Relaxed structures: MgCdZnO3

In MgCdZnO3, one Zn atom in 6 was replaced by Al, Fe or Ni. All runs used one cell of 36 atoms, in which the atoms and the lattice relaxed.

Al substituting for Zn in MgCdZnO3 (Cm), 1 in 6, relaxed in PBEsol (VASP):
36
Lattice="-5.5574 -4.958 0.0032 5.5574 -4.958 -0.0032 -4.0467 0 8.5536" pbc="T T T"
O 3.667 -4.958 0.532
O -1.959 -6.453 0.583
O -1.959 -3.463 0.583
Al -2.499 -4.958 1.441
Zn -2.508 -8.259 1.451
O -4.282 -4.958 1.535
Zn -2.508 -1.657 1.451
O 1.094 -6.63 1.57
O 1.094 -3.287 1.57
Cd -5.056 -6.598 2.894
Cd 0.51 -4.958 2.872
Cd -5.056 -3.318 2.894
O -1.776 -4.958 3.092
O -1.666 -8.26 3.23
O -1.666 -1.656 3.23
Mg -2.05 -6.609 4.24
Mg 3.511 -4.958 4.247
Mg -2.05 -3.308 4.24
O -3.937 -6.603 4.778
O 1.605 -4.958 4.764
O -3.937 -3.313 4.778
Zn -4.524 -8.26 5.719
Zn -4.531 -4.958 5.732
Zn -4.524 -1.656 5.719
O -0.929 -6.598 5.845
O -0.929 -3.318 5.845
O -6.494 -4.958 5.875
Cd -1.563 -8.246 7.144
Cd -1.563 -1.67 7.144
Cd -1.531 -4.958 7.184
O -3.737 -8.252 7.539
O -3.71 -4.958 7.526
O -3.737 -1.664 7.539
Mg -4.092 -6.596 8.531
Mg 1.511 -4.958 8.534
Mg -4.092 -3.32 8.531

Fe substituting for Zn in MgCdZnO3 (Cm), 1 in 6, spin-polarized, relaxed in PBEsol (VASP):
36
Lattice="-5.57 -4.9869 -0.0081 5.57 -4.9869 0.0081 -4.0385 0 8.5419" pbc="T T T"
O -1.95 -6.603 0.534
O 3.649 -4.987 0.514
O -1.95 -3.371 0.534
Zn -2.515 -8.329 1.449
Fe -2.499 -4.987 1.423
Zn -2.515 -1.645 1.449
O -4.396 -4.987 1.542
O 1.097 -6.662 1.581
O 1.097 -3.312 1.581
Cd -5.073 -6.649 2.889
Cd 0.529 -4.987 2.885
Cd -5.073 -3.324 2.889
O -1.675 -8.313 3.234
O -1.708 -4.987 3.172
O -1.675 -1.661 3.234
Mg -2.045 -6.656 4.243
Mg -2.045 -3.318 4.243
Mg 3.531 -4.987 4.259
O -3.94 -6.642 4.768
O 1.627 -4.987 4.781
O -3.94 -3.332 4.768
Zn -4.52 -8.308 5.706
Zn -4.523 -4.987 5.718
Zn -4.52 -1.666 5.706
O -0.913 -6.641 5.843
O -0.913 -3.333 5.843
O -6.486 -4.987 5.856
Cd -1.542 -8.299 7.131
Cd -1.542 -1.675 7.131
Cd -1.53 -4.987 7.156
O -3.712 -8.305 7.518
O -3.709 -4.987 7.521
O -3.712 -1.669 7.518
Mg -4.066 -6.646 8.515
Mg 1.503 -4.987 8.509
Mg -4.066 -3.328 8.515
